Relaxed structures: Ag3Cu2NiSn2

In Ag3Cu2NiSn2, every Sn atom was replaced by In, Sb or Bi. Each began in the structure of Ag3Cu2NiSn2, and the atoms and the lattice relaxed within its symmetry.

Ag3Cu2NiIn2 (R3m), unstable to distortion according to a learned potential, relaxed in PBEsol (VASP):
{"group": "R3m", "cell": {"a": 4.439, "c": 21.901}, "sites": [["Ag", "3a", 0, 0, 0.1271], ["Ag", "3a", 0, 0, 0.372], ["Ag", "3a", 0, 0, 0.7499], ["Cu", "3a", 0, 0, 0.2503], ["Cu", "3a", 0, 0, 0.8728], ["In", "3a", 0, 0, 0.5112], ["In", "3a", 0, 0, 0.9893], ["Ni", "3a", 0, 0, 0.6274]]}

Ag3Cu2NiIn2 (R3m), unstable to distortion according to a learned potential, relaxed in LDA (CP2K):
{"group": "R3m", "cell": {"a": 4.406, "c": 21.732}, "sites": [["Ag", "3a", 0, 0, 0.2503], ["Ag", "3a", 0, 0, 0.6283], ["Ag", "3a", 0, 0, 0.8726], ["Cu", "3a", 0, 0, 0.1273], ["Cu", "3a", 0, 0, 0.7498], ["In", "3a", 0, 0, 0.0108], ["In", "3a", 0, 0, 0.4885], ["Ni", "3a", 0, 0, 0.3725]]}

Ag3Cu2NiSb2 (R3m), unstable to distortion according to a learned potential, relaxed in PBEsol (VASP):
{"group": "R3m", "cell": {"a": 4.478, "c": 22.576}, "sites": [["Ag", "3a", 0, 0, 0.251], ["Ag", "3a", 0, 0, 0.6274], ["Ag", "3a", 0, 0, 0.8735], ["Cu", "3a", 0, 0, 0.1297], ["Cu", "3a", 0, 0, 0.7484], ["Ni", "3a", 0, 0, 0.3717], ["Sb", "3a", 0, 0, 0.0132], ["Sb", "3a", 0, 0, 0.4852]]}

Ag3Cu2NiSb2 (R3m), unstable to distortion according to a learned potential, relaxed in LDA (CP2K):
{"group": "R3m", "cell": {"a": 4.456, "c": 22.41}, "sites": [["Ag", "3a", 0, 0, 0.2514], ["Ag", "3a", 0, 0, 0.6271], ["Ag", "3a", 0, 0, 0.8735], ["Cu", "3a", 0, 0, 0.1305], ["Cu", "3a", 0, 0, 0.7481], ["Ni", "3a", 0, 0, 0.371], ["Sb", "3a", 0, 0, 0.0138], ["Sb", "3a", 0, 0, 0.4845]]}

Ag3Cu2NiBi2 (R3m), unstable to distortion according to a learned potential, relaxed in PBEsol (VASP):
{"group": "R3m", "cell": {"a": 4.6, "c": 22.786}, "sites": [["Ag", "3a", 0, 0, 0.123], ["Ag", "3a", 0, 0, 0.3762], ["Ag", "3a", 0, 0, 0.749], ["Bi", "3a", 0, 0, 0.5154], ["Bi", "3a", 0, 0, 0.9857], ["Cu", "3a", 0, 0, 0.2528], ["Cu", "3a", 0, 0, 0.8665], ["Ni", "3a", 0, 0, 0.6315]]}

Ag3Cu2NiBi2 (R3m), unstable to distortion according to a learned potential, relaxed in LDA (CP2K):
{"group": "R3m", "cell": {"a": 4.574, "c": 22.586}, "sites": [["Ag", "3a", 0, 0, 0.123], ["Ag", "3a", 0, 0, 0.3765], ["Ag", "3a", 0, 0, 0.7484], ["Bi", "3a", 0, 0, 0.5161], ["Bi", "3a", 0, 0, 0.9851], ["Cu", "3a", 0, 0, 0.2532], ["Cu", "3a", 0, 0, 0.8655], ["Ni", "3a", 0, 0, 0.6322]]}

Ag3Cu2NiBi2 (R3m), held on the lattice of Ag3Cu2NiSn2, relaxed in r2SCAN (VASP):
{"group": "R3m", "cell": {"a": 4.485, "c": 22.435}, "sites": [["Ag", "3a", 0, 0, 0.2508], ["Ag", "3a", 0, 0, 0.6241], ["Ag", "3a", 0, 0, 0.8766], ["Bi", "3a", 0, 0, 0.0137], ["Bi", "3a", 0, 0, 0.4856], ["Cu", "3a", 0, 0, 0.1315], ["Cu", "3a", 0, 0, 0.7478], ["Ni", "3a", 0, 0, 0.3699]]}

Ag3Cu2NiBi2 (R3m), held on the lattice of Ag3Cu2NiSn2, relaxed in PBEsol (VASP):
{"group": "R3m", "cell": {"a": 4.454, "c": 22.151}, "sites": [["Ag", "3a", 0, 0, 0.1236], ["Ag", "3a", 0, 0, 0.3757], ["Ag", "3a", 0, 0, 0.7495], ["Bi", "3a", 0, 0, 0.5135], ["Bi", "3a", 0, 0, 0.9872], ["Cu", "3a", 0, 0, 0.2515], ["Cu", "3a", 0, 0, 0.869], ["Ni", "3a", 0, 0, 0.6301]]}

Ag3Cu2NiBi2 (R3m), held on the lattice of Ag3Cu2NiSn2, relaxed in LDA (CP2K):
{"group": "R3m", "cell": {"a": 4.424, "c": 21.927}, "sites": [["Ag", "3a", 0, 0, 0.1237], ["Ag", "3a", 0, 0, 0.3757], ["Ag", "3a", 0, 0, 0.7492], ["Bi", "3a", 0, 0, 0.5139], ["Bi", "3a", 0, 0, 0.9868], ["Cu", "3a", 0, 0, 0.2515], ["Cu", "3a", 0, 0, 0.8685], ["Ni", "3a", 0, 0, 0.6306]]}
